Magnetic moments of MnZn7Ge4O16 (P-1)

The starting structure is that of Mg7FeSi4O16 (P-1), with Fe replaced by Mn, Mg replaced by Zn, and Si replaced by Ge.

Method
VASP relaxed the atoms and the lattice in PBE+U, with PBE PAW potentials (O, Mn_pv, Zn, Ge_d), a 520 eV cutoff, Gaussian smearing of 0.05 eV, U = 3.9 eV on Mn d and 5×4×2 k-points along the computed cell's own vectors. r2SCAN was run once at that geometry, with no U, from the same starting spins. The spins are collinear and spin–orbit coupling is left out, so no moment has an orbital part. An atom's moment is the part within a sphere round it, so the atoms' moments needn't add up to the cell's. In a test, such moments on V to Ni lay typically 0.2 to 0.4 μB from measured ordered moments.

Computing times, on virtual CPUs of a shared server
Method | k-points | Work | Runs | Total CPU time
PBE+U (VASP) | 5×4×2 | 1 cell of 28 atoms, relaxed | 3 | 1.9 h
r2SCAN (VASP) | 5×4×2 | 1 cell of 28 atoms, fixed geometry | 1 | 1.7 h
A total includes any relaxation, mostly from another method's geometry, and further runs for band edges, spin states, other properties or references, whose cells and meshes can differ.

The PBE+U formation energy is against the pure elements, each relaxed by the same method but with no U on Mn. It includes the fitted corrections of Wang et al. (2021) that the Materials Project uses: −0.687 eV for each O and −1.668 eV for each Mn. In a test on known compounds, such values lay typically 0.05 eV per atom from measured enthalpies, and over 0.18 in one case of ten. It doesn't show whether the crystal is stable against other compounds.

Structure
The crystal is triclinic (P-1). Its 28-atom cell in POSCAR format:
MnZn7Ge4O16
1.0
5.0114 -0.0074 -0.0017
0.0145 6.2203 0.3119
0.012 0.586 10.9012
O Mn Zn Ge
16 1 7 4
Direct
0.7904 0.2585 0.9073
0.2227 0.2225 0.5471
0.2803 0.0717 0.8231
0.2096 0.7415 0.0927
0.7773 0.7775 0.4529
0.7197 0.9283 0.1769
0.7101 0.4689 0.1482
0.2899 0.5311 0.8518
0.7078 0.2539 0.4026
0.2682 0.228 0.0493
0.2221 0.0651 0.3213
0.2922 0.7461 0.5974
0.7318 0.772 0.9507
0.7779 0.9349 0.6787
0.7968 0.4742 0.6523
0.2032 0.5258 0.3477
0.5 0.5 0.5
0 0 0
0.9904 0.2065 0.7097
0.0096 0.7935 0.2903
0 0.5 0
0.5 0 0.5
0.5117 0.2026 0.2079
0.4883 0.7974 0.7921
0.9422 0.7277 0.6021
0.44 0.2791 0.9017
0.56 0.7209 0.0983
0.0578 0.2723 0.3979

Spin moments in μB, in the same order of atoms:
PBE+U: 0.00 0.02 0.00 0.00 0.02 0.00 0.00 0.00 0.02 0.00 0.00 0.02 0.00 0.00 0.02 0.02 4.63 0.00 0.00 0.00 0.00 0.00 0.00 0.00 0.01 0.00 0.00 0.01
r2SCAN: 0.00 0.03 0.00 0.00 0.03 0.00 0.00 0.00 0.03 0.00 0.00 0.03 0.00 0.00 0.03 0.03 4.55 0.00 0.00 0.00 0.00 0.00 0.00 0.00 0.01 0.00 0.00 0.01

Results
Property | Method and value
Net spin moment of the 28-atom cell | PBE+U gives 5.00 μB, r2SCAN gives 4.99 μB
Formation energy | PBE+U gives −1.919 eV/atom
Volume | PBE+U gives 12.10 Å³ per atom

In PBE+U the state given has parallel spins, and a gap at the computed k-points. Its spins started with sizes of 5 μB on Mn. The crystal was relaxed from a start with parallel spins. No other order was tried, so the true one is left open. The relaxation kept the symmetry of the atoms and their starting spins. Any distortions of under 0.02 Å were then averaged out.